Relaxed structures: YGaAl2

In YGaAl2, a fraction x of the Ga atoms was replaced by In. Every composition used one cell of 16 atoms with 4 of these sites, and the atoms and the lattice relaxed.

YGaAl2 (P4/mmm), relaxed in PBEsol:
{"group": "P4/mmm", "cell": {"a": 4.191, "c": 4.248}, "sites": [["Al", "2e", 0, 0.5, 0.5], ["Ga", "1c", 0.5, 0.5, 0], ["Y", "1a", 0, 0, 0]]}

YGaAl2 (P4/mmm), relaxed in HSE06:
{"group": "P4/mmm", "cell": {"a": 4.226, "c": 4.275}, "sites": [["Al", "2e", 0, 0.5, 0.5], ["Ga", "1c", 0.5, 0.5, 0], ["Y", "1a", 0, 0, 0]]}

YGaAl2 (P4/mmm), relaxed in HSEsol:
{"group": "P4/mmm", "cell": {"a": 4.192, "c": 4.235}, "sites": [["Al", "2e", 0, 0.5, 0.5], ["Ga", "1c", 0.5, 0.5, 0], ["Y", "1a", 0, 0, 0]]}

Y4InGa3Al8 (I4/mmm), relaxed in PBEsol:
{"group": "I4/mmm", "cell": {"a": 8.476, "c": 8.511}, "sites": [["Al", "16n", 0, 0.2567, 0.2504], ["Ga", "2a", 0, 0, 0], ["Ga", "4c", 0, 0.5, 0], ["In", "2b", 0, 0, 0.5], ["Y", "8h", 0.2459, 0.2459, 0]]}

Y4InGa3Al8 (I4/mmm), relaxed in HSE06:
{"group": "I4/mmm", "cell": {"a": 8.546, "c": 8.569}, "sites": [["Al", "16n", 0, 0.2575, 0.2505], ["Ga", "2a", 0, 0, 0], ["Ga", "4c", 0, 0.5, 0], ["In", "2b", 0, 0, 0.5], ["Y", "8h", 0.2459, 0.2459, 0]]}

Y4InGa3Al8 (I4/mmm), relaxed in HSEsol:
{"group": "I4/mmm", "cell": {"a": 8.474, "c": 8.491}, "sites": [["Al", "16n", 0, 0.2564, 0.2504], ["Ga", "2a", 0, 0, 0], ["Ga", "4c", 0, 0.5, 0], ["In", "2b", 0, 0, 0.5], ["Y", "8h", 0.246, 0.246, 0]]}

Y2InGaAl4 (P4/mmm), relaxed in r2SCAN:
{"group": "P4/mmm", "cell": {"a": 6.112, "c": 4.286}, "sites": [["Al", "4k", 0.2362, 0.2362, 0.5], ["Ga", "1a", 0, 0, 0], ["In", "1c", 0.5, 0.5, 0], ["Y", "2f", 0, 0.5, 0]]}

Y2InGaAl4 (P4/mmm), relaxed in PBEsol:
{"group": "P4/mmm", "cell": {"a": 6.064, "c": 4.258}, "sites": [["Al", "4k", 0.2381, 0.2381, 0.5], ["Ga", "1a", 0, 0, 0], ["In", "1c", 0.5, 0.5, 0], ["Y", "2f", 0, 0.5, 0]]}

Y2InGaAl4 (P4/mmm), relaxed in HSE06:
{"group": "P4/mmm", "cell": {"a": 6.117, "c": 4.29}, "sites": [["Al", "4k", 0.2367, 0.2367, 0.5], ["Ga", "1a", 0, 0, 0], ["In", "1c", 0.5, 0.5, 0], ["Y", "2f", 0, 0.5, 0]]}

Y2InGaAl4 (P4/mmm), relaxed in HSEsol:
{"group": "P4/mmm", "cell": {"a": 6.061, "c": 4.255}, "sites": [["Al", "4k", 0.2383, 0.2383, 0.5], ["Ga", "1a", 0, 0, 0], ["In", "1c", 0.5, 0.5, 0], ["Y", "2f", 0, 0.5, 0]]}

Y4In3GaAl8 (I4/mmm), relaxed in PBEsol:
{"group": "I4/mmm", "cell": {"a": 8.646, "c": 8.549}, "sites": [["Al", "16n", 0, 0.244, 0.2503], ["Ga", "2b", 0, 0, 0.5], ["In", "2a", 0, 0, 0], ["In", "4c", 0, 0.5, 0], ["Y", "8h", 0.2461, 0.2461, 0.5]]}

Y4In3GaAl8 (I4/mmm), relaxed in HSE06:
{"group": "I4/mmm", "cell": {"a": 8.714, "c": 8.615}, "sites": [["Al", "16n", 0, 0.2433, 0.2503], ["Ga", "2b", 0, 0, 0.5], ["In", "2a", 0, 0, 0], ["In", "4c", 0, 0.5, 0], ["Y", "8h", 0.2461, 0.2461, 0.5]]}

Y4In3GaAl8 (I4/mmm), relaxed in HSEsol:
{"group": "I4/mmm", "cell": {"a": 8.635, "c": 8.54}, "sites": [["Al", "16n", 0, 0.2445, 0.2502], ["Ga", "2b", 0, 0, 0.5], ["In", "2a", 0, 0, 0], ["In", "4c", 0, 0.5, 0], ["Y", "8h", 0.2461, 0.2461, 0.5]]}

YInAl2 (P4/mmm), relaxed in r2SCAN:
{"group": "P4/mmm", "cell": {"a": 4.394, "c": 4.312}, "sites": [["Al", "2e", 0, 0.5, 0.5], ["In", "1c", 0.5, 0.5, 0], ["Y", "1a", 0, 0, 0]]}

YInAl2 (P4/mmm), relaxed in HSE06:
{"group": "P4/mmm", "cell": {"a": 4.399, "c": 4.311}, "sites": [["Al", "2e", 0, 0.5, 0.5], ["In", "1c", 0.5, 0.5, 0], ["Y", "1a", 0, 0, 0]]}

YInAl2 (P4/mmm), relaxed in HSEsol:
{"group": "P4/mmm", "cell": {"a": 4.356, "c": 4.277}, "sites": [["Al", "2e", 0, 0.5, 0.5], ["In", "1c", 0.5, 0.5, 0], ["Y", "1a", 0, 0, 0]]}
